Relaxed structures: Sc3InGa2N6

In Sc3InGa2N6, every Sc atom was replaced by Al, Y or Bi. Each began in the structure of Sc3InGa2N6, and the atoms and the lattice relaxed within its symmetry.

Al3InGa2N6 (P3m1), relaxed in PBEsol:
{"group": "P3m1", "cell": {"a": 3.201, "c": 15.633}, "sites": [["Al", "1a", 0, 0, 0.3427], ["Al", "1a", 0, 0, 0.658], ["Al", "1b", "1/3", "2/3", 0.5004], ["Ga", "1b", "1/3", "2/3", 0.1813], ["Ga", "1b", "1/3", "2/3", 0.82], ["In", "1a", 0, 0, 0.0018], ["N", "1a", 0, 0, 0.1411], ["N", "1a", 0, 0, 0.4638], ["N", "1a", 0, 0, 0.7793], ["N", "1b", "1/3", "2/3", 0.3067], ["N", "1b", "1/3", "2/3", 0.6215], ["N", "1b", "1/3", "2/3", 0.9433]]}

Al3InGa2N6 (P3m1), held on the lattice of Sc3InGa2N6, relaxed in PBEsol:
{"group": "P3m1", "cell": {"a": 3.41, "c": 15.975}, "sites": [["Al", "1a", 0, 0, 0.3423], ["Al", "1a", 0, 0, 0.6581], ["Al", "1b", "1/3", "2/3", 0.5003], ["Ga", "1b", "1/3", "2/3", 0.1803], ["Ga", "1b", "1/3", "2/3", 0.8202], ["In", "1a", 0, 0, 0.9984], ["N", "1a", 0, 0, 0.1411], ["N", "1a", 0, 0, 0.4643], ["N", "1a", 0, 0, 0.7804], ["N", "1b", "1/3", "2/3", 0.3071], ["N", "1b", "1/3", "2/3", 0.6221], ["N", "1b", "1/3", "2/3", 0.9455]]}
